Relaxed structures: TaCo3

In TaCo3, one Co atom in 24 was replaced by Na, Nb or Re. All runs used one cell of 32 atoms, in which the atoms and the lattice relaxed.

Na substituting for Co in TaCo3 (Pm-3m), 1 in 24, spin-polarized, relaxed in PBEsol (VASP):
{"group": "P4/mmm", "cell": {"a": 7.257, "c": 7.143}, "sites": [["Co", "1b", 0, 0, 0.5], ["Co", "1c", 0.5, 0.5, 0], ["Co", "1d", 0.5, 0.5, 0.5], ["Co", "2e", 0, 0.5, 0.5], ["Co", "2f", 0, 0.5, 0], ["Co", "8s", 0, 0.2581, 0.2544], ["Co", "8t", 0.2516, 0.5, 0.2519], ["Na", "1a", 0, 0, 0], ["Ta", "4j", 0.2594, 0.2594, 0], ["Ta", "4k", 0.2494, 0.2494, 0.5]]}

Nb substituting for Co in TaCo3 (Pm-3m), 1 in 24, relaxed in PBEsol (VASP):
{"group": "P4/mmm", "cell": {"a": 7.285, "c": 7.133}, "sites": [["Co", "1b", 0, 0, 0.5], ["Co", "1c", 0.5, 0.5, 0], ["Co", "1d", 0.5, 0.5, 0.5], ["Co", "2e", 0, 0.5, 0.5], ["Co", "2f", 0, 0.5, 0], ["Co", "8s", 0, 0.2571, 0.2477], ["Co", "8t", 0.2504, 0.5, 0.255], ["Nb", "1a", 0, 0, 0], ["Ta", "4j", 0.2644, 0.2644, 0], ["Ta", "4k", 0.2473, 0.2473, 0.5]]}

Re substituting for Co in TaCo3 (Pm-3m), 1 in 24, relaxed in PBEsol (VASP):
{"group": "P4/mmm", "cell": {"a": 7.237, "c": 7.165}, "sites": [["Co", "1b", 0, 0, 0.5], ["Co", "1c", 0.5, 0.5, 0], ["Co", "1d", 0.5, 0.5, 0.5], ["Co", "2e", 0, 0.5, 0.5], ["Co", "2f", 0, 0.5, 0], ["Co", "8s", 0, 0.2545, 0.249], ["Co", "8t", 0.2502, 0.5, 0.2532], ["Re", "1a", 0, 0, 0], ["Ta", "4j", 0.2579, 0.2579, 0], ["Ta", "4k", 0.2489, 0.2489, 0.5]]}
